Relaxed structures: La3IrNi2Zn3

The outermost plane of La on both faces of a (10-10) film of La3IrNi2Zn3 was replaced by Ce, Pr or Sm. The film has 18 atoms in its cell. They relaxed, at the in-plane lattice that an earlier step gave it.

A (10-10) film of La3IrNi2Zn3, about 12 Å thick (on the ordered crystal's own axes), relaxed in PBEsol:
18
Lattice="3.9934 0 0 0 7.1246 0 0 0 24.3136" pbc="T T F"
La 0 5.063 6.645
Ni 1.997 7.065 7.268
Zn 1.997 2.55 7.68
Ir 0 3.661 8.981
La 0 0.567 9.065
Zn 1.997 5.288 9.1
Zn 1.997 2.732 10.501
Ni 1.997 0.071 11.149
La 0 5.062 11.633
La 0 1.5 12.68
Ni 1.997 3.633 13.164
Zn 1.997 6.295 13.813
Zn 1.997 1.726 15.214
La 0 4.129 15.249
Ir 0 0.099 15.332
Zn 1.997 6.112 16.634
Ni 1.997 3.503 17.045
La 0 1.501 17.668

A (10-10) film of La3IrNi2Zn3, about 12 Å thick (on the ordered crystal's own axes), with Ce for the outermost La, spin-polarized, relaxed in PBEsol:
18
Lattice="3.9934 0 0 0 7.1246 0 0 0 24.0223" pbc="T T F"
Ce 0 5.07 6.621
Ni 1.997 6.962 7.101
Zn 1.997 2.537 7.446
Ir 0 3.663 8.768
La 0 0.592 8.899
Zn 1.997 5.302 9.024
Zn 1.997 2.797 10.322
Ni 1.997 0.048 11.016
La 0 5.089 11.539
La 0 1.527 12.483
Ni 1.997 3.61 13.006
Zn 1.997 6.359 13.7
Zn 1.997 1.74 14.998
La 0 4.155 15.123
Ir 0 0.101 15.254
Zn 1.997 6.099 16.577
Ni 1.997 3.4 16.921
Ce 0 1.508 17.402

A (10-10) film of La3IrNi2Zn3, about 12 Å thick (on the ordered crystal's own axes), with Pr for the outermost La, spin-polarized, relaxed in PBEsol:
18
Lattice="3.9934 0 0 0 7.1246 0 0 0 24.0223" pbc="T T F"
Pr 0 5.073 6.559
Ni 1.997 7.04 7.126
Zn 1.997 2.575 7.512
Ir 0 3.643 8.833
La 0 0.581 8.905
Zn 1.997 5.283 8.964
Zn 1.997 2.749 10.358
Ni 1.997 0.051 11.013
La 0 5.064 11.502
La 0 1.502 12.521
Ni 1.997 3.614 13.009
Zn 1.997 6.312 13.664
Zn 1.997 1.721 15.058
La 0 4.143 15.117
Ir 0 0.081 15.189
Zn 1.997 6.138 16.51
Ni 1.997 3.478 16.896
Pr 0 1.511 17.464

A (10-10) film of La3IrNi2Zn3, about 12 Å thick (on the ordered crystal's own axes), with Sm for the outermost La, spin-polarized, relaxed in PBEsol:
18
Lattice="3.9934 0 0 0 7.1246 0 0 0 24.0223" pbc="T T F"
Sm 0 5.07 6.473
Ni 1.997 0.025 7.171
Zn 1.997 2.61 7.584
La 0 0.575 8.906
Ir 0 3.614 8.92
Zn 1.997 5.262 8.876
Zn 1.997 2.707 10.4
Ni 1.997 0.038 11.008
La 0 5.036 11.468
La 0 1.474 12.554
Ni 1.997 3.6 13.014
Zn 1.997 6.27 13.622
Ir 0 0.052 15.102
Zn 1.997 1.7 15.146
La 0 4.137 15.117
Zn 1.997 6.172 16.439
Ni 1.997 3.587 16.851
Sm 0 1.507 17.549
